Relaxed structures: In5PAs4

One point defect at a time was put into In5PAs4: As vacancy (site 1 of 4); Cu interstitial. The perfect cell has 30 atoms. Its lattice was held, and the atoms relaxed.

A neutral As vacancy (site 1 of 4) in In5PAs4 (Cm), 30-atom cell, spin-polarized, relaxed in r2SCAN (VASP):
29
Lattice="0 -7.4314 0 -6.4358 3.7157 0 2.1453 -1.2386 -17.5139" pbc="T T T"
As -0.002 -4.951 -17.491
As -2.149 -1.239 -17.491
In -4.296 -2.745 -16.793
In 0.229 -2.339 -16.793
In -2.392 1.381 -16.809
As -4.298 -2.503 -14.096
As 0.019 -2.458 -14.096
As -2.173 1.254 -14.108
In -2.15 -3.715 -13.169
In -4.293 0.003 -13.169
In -0.007 0.004 -13.156
As -2.136 -3.709 -10.492
As -4.292 -0.012 -10.492
As -0.009 0.005 -10.476
In -4.284 2.474 -9.575
In 0 -4.948 -9.55
In -2.151 -1.241 -9.55
P 0.001 -4.934 -6.96
P -2.162 -1.25 -6.96
P -4.275 2.468 -6.977
In -4.318 -2.497 -6.141
In 0.004 -2.443 -6.141
In -2.118 1.223 -6.14
As -4.32 -2.505 -3.464
As 0.01 -2.438 -3.464
As -2.099 1.212 -3.461
In -2.136 -3.72 -2.603
In -4.282 -0.006 -2.603
In 0.01 -0.006 -2.36

A neutral As vacancy (site 1 of 4) in In5PAs4 (Cm), 30-atom cell, spin-polarized, relaxed in PBEsol (VASP) (doubtful):
29
Lattice="0 -7.4081 0 -6.4156 3.7041 0 2.1385 -1.2347 -17.4534" pbc="T T T"
As -0.012 -4.923 -17.444
As -2.158 -1.232 -17.444
In -2.416 1.395 -16.794
In -4.308 -2.736 -16.746
In 0.215 -2.309 -16.746
As -4.281 -2.499 -14.059
As 0.023 -2.451 -14.059
As -2.157 1.245 -14.095
In -2.141 -3.716 -13.133
In -4.268 0.008 -13.133
In -0.004 0.002 -13.109
As -2.124 -3.698 -10.461
As -4.275 -0.016 -10.461
As -0.005 0.003 -10.436
In 0.002 -4.933 -9.509
In -2.142 -1.24 -9.509
In -4.264 2.462 -9.538
P 0.001 -4.912 -6.928
P -2.161 -1.249 -6.928
P -4.256 2.457 -6.949
In -4.313 -2.494 -6.113
In 0.003 -2.426 -6.113
In -2.105 1.215 -6.106
As -4.322 -2.512 -3.443
As 0.014 -2.409 -3.443
As -2.063 1.191 -3.43
In -2.124 -3.71 -2.613
In -4.265 -0.01 -2.613
In 0.024 -0.014 -2.239

A neutral Cu interstitial in In5PAs4 (Cm), 30-atom cell, relaxed in r2SCAN (VASP):
31
Lattice="0 -7.4314 0 -6.4358 3.7157 0 2.1453 -1.2386 -17.5139" pbc="T T T"
In -4.275 -2.546 -16.646
In 0.018 -2.541 -16.646
In -2.13 1.173 -16.645
As -4.276 -2.541 -14.015
As 0.012 -2.544 -14.014
As -2.134 1.175 -14.008
In -2.134 -3.78 -13.128
In -4.279 -0.064 -13.128
In 0.012 -0.065 -13.134
As -2.124 -3.779 -10.491
As -4.274 -0.071 -10.492
As 0.018 -0.067 -10.495
In 0.017 -5.022 -9.618
In -2.127 -1.303 -9.618
In -4.274 2.412 -9.618
P 0.019 -5.021 -7.056
P -2.125 -1.303 -7.056
P -4.268 2.41 -7.014
In -0.018 -2.565 -6.284
In -4.271 -2.5 -6.283
In -2.091 1.154 -6.279
Cu -4.312 2.429 -4.597
As -4.286 -2.591 -3.622
As 0.05 -2.512 -3.622
As -2.196 1.212 -3.623
In -2.11 -3.751 -2.655
In -4.292 -0.1 -2.657
In -0.039 -0.035 -2.666
As -2.129 -3.782 -0.024
As -4.274 -0.066 -0.024
As -6.416 3.648 -0.032

A neutral Cu interstitial in In5PAs4 (Cm), 30-atom cell, relaxed in PBEsol (VASP):
31
Lattice="0 -7.4081 0 -6.4156 3.7041 0 2.1385 -1.2347 -17.4534" pbc="T T T"
In -4.262 -2.541 -16.595
In 0.02 -2.533 -16.594
In -2.123 1.168 -16.594
As -4.263 -2.533 -13.968
As 0.012 -2.538 -13.968
As -2.126 1.169 -13.963
In -2.129 -3.77 -13.084
In -4.266 -0.064 -13.084
In 0.014 -0.067 -13.089
As -2.117 -3.767 -10.452
As -4.259 -0.07 -10.452
As 0.019 -0.066 -10.456
In 0.017 -5.006 -9.584
In -2.119 -1.299 -9.583
In -4.26 2.404 -9.585
P 0.02 -5.006 -7.03
P -2.117 -1.299 -7.029
P -4.254 2.404 -6.982
In -0.016 -2.556 -6.265
In -4.257 -2.492 -6.263
In -2.086 1.151 -6.26
Cu -4.305 2.424 -4.576
As -4.271 -2.564 -3.609
As 0.036 -2.512 -3.609
As -2.182 1.204 -3.612
In -0.028 -0.041 -2.661
In -2.118 -3.745 -2.643
In -4.279 -0.082 -2.643
As -2.122 -3.772 -0.02
As -4.26 -0.067 -0.021
As -6.395 3.635 -0.034
